Triclinic Rb2InBiIBr5 from first principles

Rb2InBiIBr5 was derived from K2InBiBr6 (R3) by replacing 16.7% of the Br by I in an ordered pattern, then replacing K by Rb.

The geometry is from PBEsol (our DFT code, 420 eV cutoff). Single-point runs followed with the hybrid HSE06 (our DFT code). Values from the machine-learned potential PET-OMat-S follow a separate relaxation.

Computing times, on virtual CPUs of a shared Intel Xeon server
Method | k-points | One run
PBEsol (our DFT code) | 4×4×4 | 3.8 min on 1 CPU
MS-B86bl (VASP) | 4×4×4 | not given
r2SCAN (our DFT code) | 4×4×4 | 2.6 min on 1 CPU
HSE06 (our DFT code) | 2×3×2 | 3.1 min on 1 CPU
DD-r2SCANH+SOC (our DFT code) | 2×3×2 | 9 min on 4 CPUs
PET-OMat-S | n/a | under 1 s on 1 CPU
One run is the wall time to compute the 10-atom cell from scratch, at fixed geometry with those k-points, plus any analysis of its bands, orbitals and charges, which differs between methods. One run of DD-r2SCANH+SOC (our DFT code) leaves out the run for its permittivity.

Spin-orbit coupling is left out of the properties listed below, though the crystal holds Bi and I. The formation energy's elemental references include the Br2 molecule and the I2 molecule.

data_Rb2InBiIBr5
_symmetry_space_group_name_H-M 'P1'
_symmetry_Int_Tables_number 1
_cell_length_a 8.053
_cell_length_b 8.229
_cell_length_c 8.239
_cell_angle_alpha 119.28
_cell_angle_beta 90.22
_cell_angle_gamma 118.25
loop_
_atom_site_label
_atom_site_fract_x
_atom_site_fract_y
_atom_site_fract_z
Rb1 0.0199 0.0344 0.0524
Rb2 0.492 0.0345 0.5499
I1 0.988 0.1108 0.6352
Br1 0.151 0.7032 0.6736
Br2 0.5749 0.5456 0.6865
Br3 0.4439 0.5276 0.1625
Br4 0.0661 0.6902 0.1431
Br5 0.6158 0.0716 0.1564
In1 0.7886 0.5707 0.3807
Bi1 0.3074 0.6067 0.9025

Property | Method and value
Band gap (eV) | PBEsol gives 1.08, HSE06 gives 1.54
Formation energy (eV/atom) | PBEsol gives −1.238, PET-OMat-S gives −1.261
Volume per atom (Å³) | PBEsol gives 39.93, PET-OMat-S gives 43.44
Bulk modulus (GPa) | PBEsol gives 14, PET-OMat-S gives 12
Harmonic-mean electron mass (m_e) | PBEsol gives 0.281

In PBEsol the gap is direct; the valence edge is mainly Br p and In s.

At 0 K, PBEsol finds no imaginary vibration at the zone centre.